Crystal record: Ag2BiAsO6 (R3)

This crystal was built from Ag2BiSbO6 (R3; itself made from AgSbO3 by substitution) by replacing Sb by As.

LDA: plane-wave DFT (VASP), gave the structure
MACE-MPA-0: machine-learned potential, relaxed for itself

Computing times, on virtual CPUs of a shared server
Method | k-points | One run
LDA (VASP) | 7×7×7 | 3.6 min on 2 CPUs
MS2 (VASP) | 7×7×7 | 3.8 min on 6 CPUs
MACE-MPA-0 | n/a | under 1 s on 1 CPU
One run is the wall time to compute the 10-atom cell from scratch, at fixed geometry with those k-points, plus any analysis of its bands, orbitals and charges, which differs between methods.

A machine-learned potential finds that this structure, once disturbed, distorts and gains at least 12 meV per atom.

The crystal is trigonal (R3). Its primitive cell in POSCAR format:
Ag2BiAsO6
1.0
2.6956 1.5563 5.0481
-2.6956 1.5563 5.0481
0 -3.1126 5.0481
O Ag As Bi
6 2 1 1
Direct
0.0622 0.8262 0.3968
0.2141 0.527 0.9808
0.527 0.9808 0.2141
0.3968 0.0622 0.8262
0.8262 0.3968 0.0622
0.9808 0.2141 0.527
0.3674 0.3674 0.3674
0.6242 0.6242 0.6242
0.1616 0.1616 0.1616
0.8397 0.8397 0.8397

Bi has 6 O at 2.14 to 2.17 Å; As has 6 O at 1.85 to 1.90 Å.

Property | Method and value
Formation energy (eV/atom) | LDA gives −0.987, MACE-MPA-0 gives −0.866
Volume per atom (Å³) | LDA gives 12.71, MACE-MPA-0 gives 14.05

It has no band gap in LDA.

At 0 K, MACE-MPA-0 finds it unstable against strain.